Relaxed structures: NaBiS2

One point defect at a time was put into NaBiS2: Na vacancy; S-on-Bi antisite. The perfect cell has 28 atoms. Its lattice was held, and the atoms relaxed.

A neutral Na vacancy in NaBiS2 (R-3m), 28-atom cell, spin-polarized, relaxed in PBE (VASP):
{"group": "R-3", "cell": {"a": 10.764, "c": 20.44}, "sites": [["Bi", "3b", 0, 0, 0.5], ["Bi", "18f", 0.0424, 0.8049, 0.1662], ["Na", "18f", 0.0497, 0.8085, 0.6665], ["S", "6c", 0, 0, 0.2443], ["S", "18f", 0.0509, 0.812, 0.421], ["S", "18f", 0.0536, 0.8034, 0.9119]]}

A neutral S-on-Bi antisite in NaBiS2 (R-3m), 28-atom cell, spin-polarized, relaxed in PBE (VASP):
28
Lattice="6.1028 -1.1745 -6.8132 2.0343 -5.8724 6.8132 -4.0686 -4.698 -6.8132" pbc="T T T"
S 2.004 -5.913 -8.41
Bi 4.07 -4.695 -6.82
Bi 1.892 -8.232 -6.661
Bi 0.067 -4.523 -6.699
S 1.921 -10.549 -5.151
S 3.998 -7.111 -5.17
S -0.025 -7.051 -5.147
S 6.114 -3.692 -5.127
S 2.036 -3.515 -5.126
S -1.84 -3.381 -5.091
Na 0.094 -9.331 -3.456
Na -2.163 -5.682 -3.536
Na 4.267 -2.368 -3.526
Na 3.996 -9.476 -3.438
Na 5.97 -5.954 -3.396
Na 2.041 -5.864 -3.347
Na -0.01 -2.321 -3.312
S 5.917 -8.338 -1.668
S 1.995 -8.22 -1.564
S -0.04 -4.692 -1.604
S 4.066 -4.715 -1.612
S -1.972 -8.614 -1.527
S 1.747 -0.867 -1.505
S -1.77 -10.396 -0.535
Bi 4.216 -7.009 -0.045
Bi 0.033 -7.069 0.139
Bi 1.881 -3.577 0.136
S 1.949 -5.817 1.629
